Relaxed structures: LaCoSb2

In LaCoSb2, every Co atom was replaced by Fe, Ag or Au. Each began in the structure of LaCoSb2, and the atoms and the lattice relaxed within its symmetry.

LaCoSb2 (P4/nmm), spin-polarized, relaxed in r2SCAN+rVV10:
{"group": "P4/nmm", "origin": 2, "cell": {"a": 4.408, "c": 10.017}, "sites": [["Co", "2a", 0.25, 0.75, 0], ["La", "2c", 0.25, 0.25, 0.7612], ["Sb", "2b", 0.25, 0.75, 0.5], ["Sb", "2c", 0.25, 0.25, 0.1263]]}

LaCoSb2 (P4/nmm), spin-polarized, relaxed in HSE06 (doubtful):
{"group": "P4/nmm", "origin": 2, "cell": {"a": 4.429, "c": 10.284}, "sites": [["Co", "2a", 0.25, 0.75, 0], ["La", "2c", 0.25, 0.25, 0.7498], ["Sb", "2b", 0.25, 0.75, 0.5], ["Sb", "2c", 0.25, 0.25, 0.1472]]}

LaFeSb2 (P4/nmm), not the ground state, relaxed in r2SCAN (doubtful):
{"group": "P4/nmm", "origin": 2, "cell": {"a": 4.362, "c": 10.229}, "sites": [["Fe", "2a", 0.25, 0.75, 0], ["La", "2c", 0.25, 0.25, 0.7565], ["Sb", "2b", 0.25, 0.75, 0.5], ["Sb", "2c", 0.25, 0.25, 0.1243]]}

LaFeSb2 (P4/nmm), not the ground state, relaxed in PBEsol (doubtful):
{"group": "P4/nmm", "origin": 2, "cell": {"a": 4.317, "c": 10.021}, "sites": [["Fe", "2a", 0.25, 0.75, 0], ["La", "2c", 0.25, 0.25, 0.7577], ["Sb", "2b", 0.25, 0.75, 0.5], ["Sb", "2c", 0.25, 0.25, 0.1292]]}

LaFeSb2 (P4/nmm), not the ground state, relaxed in r2SCAN+rVV10 (doubtful):
{"group": "P4/nmm", "origin": 2, "cell": {"a": 4.346, "c": 10.156}, "sites": [["Fe", "2a", 0.25, 0.75, 0], ["La", "2c", 0.25, 0.25, 0.7569], ["Sb", "2b", 0.25, 0.75, 0.5], ["Sb", "2c", 0.25, 0.25, 0.1255]]}

LaAgSb2 (P4/nmm), relaxed in r2SCAN+rVV10:
{"group": "P4/nmm", "origin": 2, "cell": {"a": 4.387, "c": 10.984}, "sites": [["Ag", "2a", 0.25, 0.75, 0], ["La", "2c", 0.25, 0.25, 0.7389], ["Sb", "2b", 0.25, 0.75, 0.5], ["Sb", "2c", 0.25, 0.25, 0.1679]]}

LaAuSb2 (P4/nmm), relaxed in r2SCAN:
{"group": "P4/nmm", "origin": 2, "cell": {"a": 4.448, "c": 10.725}, "sites": [["Au", "2a", 0.25, 0.75, 0], ["La", "2c", 0.25, 0.25, 0.7456], ["Sb", "2b", 0.25, 0.75, 0.5], ["Sb", "2c", 0.25, 0.25, 0.167]]}

LaAuSb2 (P4/nmm), relaxed in r2SCAN+rVV10:
{"group": "P4/nmm", "origin": 2, "cell": {"a": 4.43, "c": 10.626}, "sites": [["Au", "2a", 0.25, 0.75, 0], ["La", "2c", 0.25, 0.25, 0.7459], ["Sb", "2b", 0.25, 0.75, 0.5], ["Sb", "2c", 0.25, 0.25, 0.1681]]}

LaAuSb2 (P4/nmm), relaxed in HSE06:
{"group": "P4/nmm", "origin": 2, "cell": {"a": 4.432, "c": 10.646}, "sites": [["Au", "2a", 0.25, 0.75, 0], ["La", "2c", 0.25, 0.25, 0.7435], ["Sb", "2b", 0.25, 0.75, 0.5], ["Sb", "2c", 0.25, 0.25, 0.1683]]}

LaAuSb2 (P4/nmm), held on the lattice of LaCoSb2, relaxed in r2SCAN:
{"group": "P4/nmm", "origin": 2, "cell": {"a": 4.426, "c": 10.092}, "sites": [["Au", "2a", 0.25, 0.75, 0], ["La", "2c", 0.25, 0.25, 0.7474], ["Sb", "2b", 0.25, 0.75, 0.5], ["Sb", "2c", 0.25, 0.25, 0.1744]]}

LaAuSb2 (P4/nmm), held on the lattice of LaCoSb2, relaxed in PBEsol:
{"group": "P4/nmm", "origin": 2, "cell": {"a": 4.346, "c": 9.93}, "sites": [["Au", "2a", 0.25, 0.75, 0], ["La", "2c", 0.25, 0.25, 0.7477], ["Sb", "2b", 0.25, 0.75, 0.5], ["Sb", "2c", 0.25, 0.25, 0.1802]]}

LaAuSb2 (P4/nmm), held on the lattice of LaCoSb2, relaxed in r2SCAN+rVV10:
{"group": "P4/nmm", "origin": 2, "cell": {"a": 4.408, "c": 10.017}, "sites": [["Au", "2a", 0.25, 0.75, 0], ["La", "2c", 0.25, 0.25, 0.7477], ["Sb", "2b", 0.25, 0.75, 0.5], ["Sb", "2c", 0.25, 0.25, 0.1756]]}
